Computed properties of ScInGa2Al3N7 (Cm)

This crystal was built from ScGa3Al3N7 (Cm; itself made from AlN by substitution) by replacing 33.3% of the Ga by In in an ordered pattern.

Structure relaxed by r2SCAN in the program VASP. Also run on that structure: the hybrid HSE06 (VASP). Relaxed separately: PBEsol (Quantum ESPRESSO).

Computing times, on virtual CPUs of a shared Intel Xeon server
Method | k-points | One run
r2SCAN (VASP) | 9×9×3 | not given
PBEsol (Quantum ESPRESSO) | 9×9×3 | 5.6 min on 8 CPUs
MS0 (VASP) | 9×9×3 | not given
HSE06 (VASP) | 5×5×2 | not given
One run is the wall time to compute the 14-atom cell from scratch, at fixed geometry with those k-points, plus any analysis of its bands, orbitals and charges, which differs between methods.

data_ScInGa2Al3N7
_symmetry_space_group_name_H-M 'Cm'
_symmetry_Int_Tables_number 8
_cell_length_a 10.66
_cell_length_b 3.218
_cell_length_c 9.768
_cell_angle_alpha 90
_cell_angle_beta 95.54
_cell_angle_gamma 90
loop_
_atom_site_label
_atom_site_fract_x
_atom_site_fract_y
_atom_site_fract_z
N1 0.528 0 0.8671
N2 0.9647 0 0.5977
N3 0.3896 0 0.3292
N4 0.8065 0 0.06
N5 0.2607 0 0.7338
N6 0.6852 0 0.4632
N7 0.1119 0 0.1955
Al1 0.4303 0 0.6966
Al2 0.8585 0 0.4286
Al3 0.2827 0 0.1601
Sc1 0.7192 0 0.8532
In1 0.9969 0 0.0036
Ga1 0.1457 0 0.5657
Ga2 0.5699 0 0.2957

Method | Band gap (eV) | Formation energy (eV/atom) | Volume per atom (Å³) | Harmonic-mean electron mass (m_e)
r2SCAN | 2.51 | −1.141 | 11.91 | 0.285
HSE06 | 3.26 | n/a | n/a | n/a
PBEsol | 2.05 | −1.015 | 11.86 | n/a

In r2SCAN the gap is indirect; the valence edge is mainly N p.

At 0 K, the machine-learned potential MACE-MPA-0 finds no imaginary vibration in a supercell of 56 atoms. Its r2SCAN energy of mixing from ScGa3Al3N7 and ScIn3Al3N7 in the Cm structure is +3 meV/atom.